Li4Fe3CoSe8 (R-3m)

Li4Fe3CoSe8 was built from Li4Fe3CoO8 (R-3m) by replacing O by Se.

How was it computed?
The geometry is from PBEsol (Quantum ESPRESSO, 40 Ry cutoff) under symmetry constraints.

Computing times, on virtual CPUs of a shared server
Method | k-points | One run
PBEsol (Quantum ESPRESSO) | 6×6×6 | 5.3 min on 16 CPUs
One run is the wall time to compute the 16-atom cell from scratch, at fixed geometry with those k-points, plus any analysis of its bands, orbitals and charges, which differs between methods.

The density of states is a broadened average over interpolated bands, and can be 20% or more from the value at the Fermi level itself. The spins were started parallel, and another order may lie lower.

What does the calculation predict?
Method | Formation energy (eV/atom) | Spin moment per atom (μB) | Volume per atom (Å³) | Density of states within 0.4 eV of E_F (states/eV per atom)
PBEsol | −0.559 | 0.19 | 16.40 | 0.66

It has no band gap in PBEsol, and the states at the Fermi level are mainly Fe d.

Where are the atoms?
The crystal is trigonal (R-3m). Its primitive cell in extended XYZ format, in Å:
16
Lattice="6.0214 3.5465 -2.0476 6.0214 0 4.0952 6.0214 -3.5465 -2.0476" pbc="T T T"
Li 9.032 0 0
Li 3.011 -1.773 -1.024
Li 3.011 0 2.048
Li 3.011 1.773 -1.024
Se 4.777 0 0
Se 10.806 1.781 1.028
Se 10.806 0 -2.056
Se 13.287 0 0
Se 10.806 -1.781 1.028
Se 7.258 -1.781 -1.028
Se 7.258 0 2.056
Se 7.258 1.781 -1.028
Fe 6.021 1.773 1.024
Fe 6.021 0 -2.048
Fe 6.021 -1.773 1.024
Co 0 0 0